Relaxed structures: Ag5In

In Ag5In, every In atom was replaced by Pd or Sn. Each began in the structure of Ag5In, and the atoms and the lattice relaxed within its symmetry.

Ag5In (P-62m), relaxed in SG4 (VASP):
{"group": "P-62m", "cell": {"a": 5.027, "c": 4.754}, "sites": [["Ag", "2c", "1/3", "2/3", 0], ["Ag", "3g", 0, 0.664, 0.5], ["In", "1a", 0, 0, 0]]}

Ag5In (P-62m), relaxed in HSEsol (our DFT code):
{"group": "P-62m", "cell": {"a": 5.03, "c": 4.782}, "sites": [["Ag", "2c", "1/3", "2/3", 0], ["Ag", "3g", 0, 0.6653, 0.5], ["In", "1a", 0, 0, 0]]}

Ag5Pd (P-62m), relaxed in r2SCAN (our DFT code):
{"group": "P-62m", "cell": {"a": 4.973, "c": 4.721}, "sites": [["Ag", "2c", "1/3", "2/3", 0], ["Ag", "3g", 0, 0.6711, 0.5], ["Pd", "1a", 0, 0, 0]]}

Ag5Pd (P-62m), relaxed in PBEsol (our DFT code):
{"group": "P-62m", "cell": {"a": 4.913, "c": 4.67}, "sites": [["Ag", "2c", "1/3", "2/3", 0], ["Ag", "3g", 0, 0.6705, 0.5], ["Pd", "1a", 0, 0, 0]]}

Ag5Pd (P-62m), relaxed in SG4 (VASP):
{"group": "P-62m", "cell": {"a": 4.915, "c": 4.668}, "sites": [["Ag", "2c", "1/3", "2/3", 0], ["Ag", "3g", 0, 0.6705, 0.5], ["Pd", "1a", 0, 0, 0]]}

Ag5Pd (P-62m), relaxed in r2SCAN+rVV10 (our DFT code):
{"group": "P-62m", "cell": {"a": 4.94, "c": 4.692}, "sites": [["Ag", "2c", "1/3", "2/3", 0], ["Ag", "3g", 0, 0.6706, 0.5], ["Pd", "1a", 0, 0, 0]]}

Ag5Pd (P-62m), relaxed in HSEsol (our DFT code):
{"group": "P-62m", "cell": {"a": 4.94, "c": 4.664}, "sites": [["Ag", "2c", "1/3", "2/3", 0], ["Ag", "3g", 0, 0.671, 0.5], ["Pd", "1a", 0, 0, 0]]}

Ag5Pd (P-62m), relaxed in HSE06 (our DFT code):
{"group": "P-62m", "cell": {"a": 5.018, "c": 4.737}, "sites": [["Ag", "2c", "1/3", "2/3", 0], ["Ag", "3g", 0, 0.6715, 0.5], ["Pd", "1a", 0, 0, 0]]}

Ag5Sn (P-62m), relaxed in PBEsol (our DFT code):
{"group": "P-62m", "cell": {"a": 5.049, "c": 4.779}, "sites": [["Ag", "2c", "1/3", "2/3", 0], ["Ag", "3g", 0, 0.6632, 0.5], ["Sn", "1a", 0, 0, 0]]}

Ag5Sn (P-62m), relaxed in SG4 (VASP):
{"group": "P-62m", "cell": {"a": 5.047, "c": 4.779}, "sites": [["Ag", "2c", "1/3", "2/3", 0], ["Ag", "3g", 0, 0.6635, 0.5], ["Sn", "1a", 0, 0, 0]]}

Ag5Sn (P-62m), relaxed in r2SCAN+rVV10 (our DFT code):
{"group": "P-62m", "cell": {"a": 5.074, "c": 4.808}, "sites": [["Ag", "2c", "1/3", "2/3", 0], ["Ag", "3g", 0, 0.6638, 0.5], ["Sn", "1a", 0, 0, 0]]}

Ag5Sn (P-62m), relaxed in HSEsol (our DFT code):
{"group": "P-62m", "cell": {"a": 5.065, "c": 4.779}, "sites": [["Ag", "2c", "1/3", "2/3", 0], ["Ag", "3g", 0, 0.6642, 0.5], ["Sn", "1a", 0, 0, 0]]}

Ag5Sn (P-62m), relaxed in HSE06 (our DFT code):
{"group": "P-62m", "cell": {"a": 5.148, "c": 4.852}, "sites": [["Ag", "2c", "1/3", "2/3", 0], ["Ag", "3g", 0, 0.6646, 0.5], ["Sn", "1a", 0, 0, 0]]}

Ag5Pd (P-62m), held on the lattice of Ag5In, relaxed in r2SCAN (our DFT code):
{"group": "P-62m", "cell": {"a": 5.08, "c": 4.82}, "sites": [["Ag", "2c", "1/3", "2/3", 0], ["Ag", "3g", 0, 0.6727, 0.5], ["Pd", "1a", 0, 0, 0]]}

Ag5Pd (P-62m), held on the lattice of Ag5In, relaxed in PBEsol (our DFT code):
{"group": "P-62m", "cell": {"a": 5.026, "c": 4.753}, "sites": [["Ag", "2c", "1/3", "2/3", 0], ["Ag", "3g", 0, 0.672, 0.5], ["Pd", "1a", 0, 0, 0]]}

Ag5Pd (P-62m), held on the lattice of Ag5In, relaxed in SG4 (VASP):
{"group": "P-62m", "cell": {"a": 5.027, "c": 4.753}, "sites": [["Ag", "2c", "1/3", "2/3", 0], ["Ag", "3g", 0, 0.6719, 0.5], ["Pd", "1a", 0, 0, 0]]}

Ag5Pd (P-62m), held on the lattice of Ag5In, relaxed in r2SCAN+rVV10 (our DFT code):
{"group": "P-62m", "cell": {"a": 5.046, "c": 4.786}, "sites": [["Ag", "2c", "1/3", "2/3", 0], ["Ag", "3g", 0, 0.6721, 0.5], ["Pd", "1a", 0, 0, 0]]}

Ag5Pd (P-62m), held on the lattice of Ag5In, relaxed in HSEsol (our DFT code):
{"group": "P-62m", "cell": {"a": 5.03, "c": 4.782}, "sites": [["Ag", "2c", "1/3", "2/3", 0], ["Ag", "3g", 0, 0.6721, 0.5], ["Pd", "1a", 0, 0, 0]]}

Ag5Pd (P-62m), held on the lattice of Ag5In, relaxed in HSE06 (our DFT code):
{"group": "P-62m", "cell": {"a": 5.111, "c": 4.859}, "sites": [["Ag", "2c", "1/3", "2/3", 0], ["Ag", "3g", 0, 0.6729, 0.5], ["Pd", "1a", 0, 0, 0]]}
